Cubic FeCo2O4 from first principles

FeCo2O4 was modelled from FeNi2O4 (Fd-3m) by replacing Ni by Co.

Method
Structure relaxed by PBEsol in the program GPAW. Also run on that structure: rSCAN (VASP) and RPBE (VASP). Relaxed separately: the machine-learned potential PET-OMat-S.

Computing times, on virtual CPUs of a shared server
Method | k-points | One run
PBEsol (GPAW) | 7×7×7 | 2.4 min on 8 CPUs
RPBE (VASP) | 7×7×7 | not given
rSCAN (VASP) | 7×7×7 | not given
PET-OMat-S | n/a | under 1 s on 1 CPU
One run is the wall time to compute the 14-atom cell from scratch, at fixed geometry with those k-points, plus any analysis of its bands, orbitals and charges, which differs between methods.

The density of states is a broadened average over interpolated bands, and can be 20% or more from the value at the Fermi level itself. PBEsol often misses the gap of magnetic compounds like this one. Bulk FeCo2O4 was computed with parallel spins. At its relaxed geometry under PBEsol, one antiparallel start ends about 45 meV per magnetic atom higher, and no other order was tried.

Properties
Formation energy (eV/atom): PBEsol gives −1.100
Spin moment per atom (μB): PBEsol gives 0.57, rSCAN gives 1.37, RPBE gives 0.57
Volume per atom (Å³): PBEsol gives 9.35, PET-OMat-S gives 9.96
Bulk modulus (GPa): PET-OMat-S gives 202
Density of states within 0.4 eV of E_F (states/eV per atom): PBEsol gives 0.54, rSCAN gives 1.11, RPBE gives 0.47

It has no band gap in PBEsol, and the states at the Fermi level are mainly Fe d and Co d. Local-orbital PBE in the program CP2K has no result, as it didn't converge within the allowed steps.

Experiment
The measured lattice constant a is 8.26 Å (Manova et al., 2009), while PBEsol gives 8.059 Å. The measured volume per atom is 10.06 Å³ (Manova et al., 2009), while PBEsol gives 9.35 Å³.

Stability
At 0 K, PET-OMat-S finds no imaginary vibration at the zone centre.

Structure
The crystal is cubic, Fd-3m (No. 227, origin choice 1), with a = 8.059 Å. Its sites are O 32e (0.138, 0.138, 0.362); Fe 8b (0, 0, 1/2); Co 16c (0.125, 0.125, 0.125).